Crystal record: Re2AlB2 (Cmmm)

The starting structure is that of Mn2AlB2 (Cmmm), with Mn replaced by Re.

How was it computed?
LDA: plane-wave DFT (VASP), gave the structure
PET-MAD-S 1.6: machine-learned potential, relaxed for itself

Computing times, on virtual CPUs of a shared server
Method | k-points | One run
LDA (VASP) | 13×13×13 | 4.8 min on 1 CPU
PET-MAD-S 1.6 | n/a | under 1 s on 1 CPU
One run is the wall time to compute the 5-atom cell from scratch, at fixed geometry with those k-points, plus any analysis of its bands, orbitals and charges, which differs between methods.

The density of states is a broadened average over interpolated bands, and can be 20% or more from the value at the Fermi level itself.

Where are the atoms?
The crystal is orthorhombic (Cmmm). Its primitive cell in POSCAR format:
Re2AlB2
1.0
0 0 3.0022
3.0234 0 0
1.5117 5.7505 0
B Al Re
2 1 2
Direct
0 0.2062 0.5876
0 0.7938 0.4124
0 0 0
0.5 0.6378 0.7244
0.5 0.3622 0.2756

What does the calculation predict?
Property | LDA | PET-MAD-S 1.6
Formation energy (eV/atom) | −0.234 | −0.315
Volume per atom (Å³) | 10.44 | 10.51
Bulk modulus (GPa) | n/a | 318
Density of states at E_F (states/eV per atom) | 0.30 | n/a

It has no band gap in LDA, and the states at the Fermi level are mainly Re d.

What is known of its stability?
At 0 K, PET-MAD-S 1.6 finds no imaginary vibration in a supercell of 20 atoms.